Relaxed structures: Pd

Films of Pd with (111) faces were cut to different thicknesses. Each has the bulk's composition, and bare surfaces. The in-plane lattice was held at the bulk's, and all atoms relaxed.

The (111) surface of Pd (Fm-3m), 4.5 Å film, relaxed in r2SCAN (VASP):
2
Lattice="2.7676 0 0 -1.3838 2.3968 0 0 0 15.2357" pbc="T T F"
Pd 1.384 0.799 6.484
Pd 0 1.598 8.752

The (111) surface of Pd (Fm-3m), 4.5 Å film, relaxed in optB88-vdW (CP2K):
2
Lattice="2.7948 0 0 -1.3974 2.4204 0 0 0 15.2357" pbc="T T F"
Pd 1.397 0.807 6.468
Pd 0 1.614 8.767

The (111) surface of Pd (Fm-3m), 8.9 Å film, relaxed in r2SCAN (VASP):
4
Lattice="2.7676 0 0 -1.3838 2.3968 0 0 0 19.7072" pbc="T T F"
Pd 1.384 0.799 6.469
Pd 0 1.598 8.733
Pd 0 0 10.974
Pd 1.384 0.799 13.238

The (111) surface of Pd (Fm-3m), 8.9 Å film, relaxed in optB88-vdW (CP2K):
4
Lattice="2.7948 0 0 -1.3974 2.4204 0 0 0 19.7072" pbc="T T F"
Pd 1.397 0.807 6.43
Pd 0 1.614 8.72
Pd 0 0 10.987
Pd 1.397 0.807 13.278

The (111) surface of Pd (Fm-3m), 13.4 Å film, relaxed in r2SCAN (VASP):
6
Lattice="2.7676 0 0 -1.3838 2.3968 0 0 0 24.1787" pbc="T T F"
Pd 1.384 0.799 6.449
Pd 0 1.598 8.717
Pd 0 0 10.964
Pd 1.384 0.799 13.215
Pd 0 1.598 15.462
Pd 0 0 17.73

The (111) surface of Pd (Fm-3m), 13.4 Å film, relaxed in optB88-vdW (CP2K):
6
Lattice="2.7948 0 0 -1.3974 2.4204 0 0 0 24.1787" pbc="T T F"
Pd 1.397 0.807 6.382
Pd 0 1.614 8.677
Pd 0 0 10.95
Pd 1.397 0.807 13.229
Pd 0 1.614 15.501
Pd 0 0 17.797

The (111) surface of Pd (Fm-3m), 17.9 Å film, relaxed in r2SCAN (VASP):
8
Lattice="2.7676 0 0 -1.3838 2.3968 0 0 0 28.6502" pbc="T T F"
Pd 1.384 0.799 6.435
Pd 0 1.598 8.702
Pd 0 0 10.951
Pd 1.384 0.799 13.202
Pd 0 1.598 15.448
Pd 0 0 17.7
Pd 1.384 0.799 19.948
Pd 0 1.598 22.215

The (111) surface of Pd (Fm-3m), 17.9 Å film, relaxed in optB88-vdW (CP2K):
8
Lattice="2.7948 0 0 -1.3974 2.4204 0 0 0 28.6502" pbc="T T F"
Pd 1.397 0.807 6.34
Pd 0 1.614 8.634
Pd 0 0 10.908
Pd 1.397 0.807 13.187
Pd 0 1.614 15.463
Pd 0 0 17.742
Pd 1.397 0.807 20.017
Pd 0 1.614 22.31
